Computed properties of Hf3WPd4Si4 (Pm)

This crystal was modelled from TiPdSi (Pnma) by replacing Ti by W, then replacing 75% of the W by Hf in an ordered pattern.

The geometry is from PBEsol (our DFT code, 420 eV cutoff) under symmetry constraints. Values from the hybrid HSE06 (our DFT code), the machine-learned potential SevenNet-0 and the hybrid HSE12 (our DFT code) follow a separate relaxation.

Computing times, on virtual CPUs of a shared AMD EPYC server
Method | k-points | One run
PBEsol (our DFT code) | 5×8×4 | 2 min on 1 CPU
r2SCAN (VASP) | 5×8×4 | not given
HSE06 (our DFT code) | 5×8×4 | 4.5 min on 8 CPUs
HSE12 (our DFT code) | 5×8×4 | 5 min on 8 CPUs
SevenNet-0 | n/a | under 1 s on 1 CPU
One run is the wall time to compute the 12-atom cell from scratch, at fixed geometry with those k-points, plus any analysis of its bands, orbitals and charges, which differs between methods.

HSE06 tends to make a metal's bands too wide and its moments too large, so a GGA is often nearer to measurement. HSE12 tends to make a metal's bands too wide and its moments too large, so a GGA is often nearer to measurement. HSE12 is a refit of the screened hybrid HSE06, with more exact exchange. The density of states is a broadened average over interpolated bands, and can be 20% or more from the value at the Fermi level itself.

The crystal is monoclinic (Pm). Its primitive cell in POSCAR format:
Hf3WPd4Si4
1.0
6.4443 0 -0.0337
0 3.8156 0
-0.0413 0 7.4615
Si Hf W Pd
4 3 1 4
Direct
0.7494 0.25 0.3689
0.2386 0.75 0.6141
0.7381 0.75 0.8758
0.2772 0.25 0.1357
0.5264 0.25 0.6699
0.9734 0.75 0.181
0.0323 0.25 0.8255
0.4694 0.75 0.3326
0.6473 0.25 0.0603
0.355 0.75 0.9357
0.8512 0.75 0.5616
0.1416 0.25 0.439

Property | Method and value
Formation energy (eV/atom) | PBEsol gives −0.833, HSE06 gives −0.869, SevenNet-0 gives −0.823
Volume per atom (Å³) | PBEsol gives 15.29, HSE06 gives 15.51, SevenNet-0 gives 15.79, HSE12 gives 15.47
Bulk modulus (GPa) | SevenNet-0 gives 183
Density of states within 0.4 eV of E_F (states/eV per atom) | PBEsol gives 0.47, HSE06 gives 0.33, HSE12 gives 0.28

It has no band gap in PBEsol, and the states at the Fermi level are mainly Hf d and W d. It has none in HSE06 or HSE12 either.

At 0 K, SevenNet-0 finds no imaginary vibration in a supercell of 48 atoms. Its PBEsol energy of mixing from WPdSi and HfPdSi in the Pnma structure is +4 meV/atom.